Relaxed structures: Co7Pd

Biaxial strain was applied to Co7Pd in the (10-10) plane. Positive strain is tensile. The atoms and the rest of the lattice relaxed, so that the only stress is the imposed one.

Co7Pd (P-6m2), -0.5% biaxial strain in the (10-10) plane, spin-polarized, relaxed in PBEsol (GPAW):
{"group": "Amm2", "cell": {"a": 4.017, "b": 5.004, "c": 8.745}, "sites": [["Co", "2a", 0, 0, 0.5063], ["Co", "2a", 0, 0, 0.9992], ["Co", "2b", 0.5, 0, 0.8325], ["Co", "4d", 0, 0.2411, 0.7464], ["Co", "4e", 0.5, 0.2488, 0.5843], ["Pd", "2b", 0.5, 0, 0.334]]}

Co7Pd (P-6m2), +0.5% biaxial strain in the (10-10) plane, spin-polarized, relaxed in PBEsol (GPAW):
{"group": "Amm2", "cell": {"a": 4.057, "b": 5.054, "c": 8.675}, "sites": [["Co", "2a", 0, 0, 0.494], ["Co", "2a", 0, 0, 0.9992], ["Co", "2b", 0.5, 0, 0.168], ["Co", "4d", 0, 0.2405, 0.2525], ["Co", "4e", 0.5, 0.2481, 0.4166], ["Pd", "2b", 0.5, 0, 0.6674]]}

Co7Pd (P-6m2), +1% biaxial strain in the (10-10) plane, spin-polarized, relaxed in PBEsol (GPAW):
{"group": "Amm2", "cell": {"a": 4.077, "b": 5.079, "c": 8.641}, "sites": [["Co", "2a", 0, 0, 0.494], ["Co", "2a", 0, 0, 0.9984], ["Co", "2b", 0.5, 0, 0.1682], ["Co", "4d", 0, 0.2402, 0.2519], ["Co", "4e", 0.5, 0.2477, 0.4171], ["Pd", "2b", 0.5, 0, 0.6681]]}

Co7Pd (P-6m2), +1% biaxial strain in the (10-10) plane, other dimensions held, spin-polarized, relaxed in PBEsol (GPAW):
{"group": "Amm2", "cell": {"a": 4.077, "b": 5.079, "c": 8.71}, "sites": [["Co", "2a", 0, 0, 0.4939], ["Co", "2a", 0, 0, 0.9991], ["Co", "2b", 0.5, 0, 0.1681], ["Co", "4d", 0, 0.2403, 0.2525], ["Co", "4e", 0.5, 0.2479, 0.4166], ["Pd", "2b", 0.5, 0, 0.6674]]}
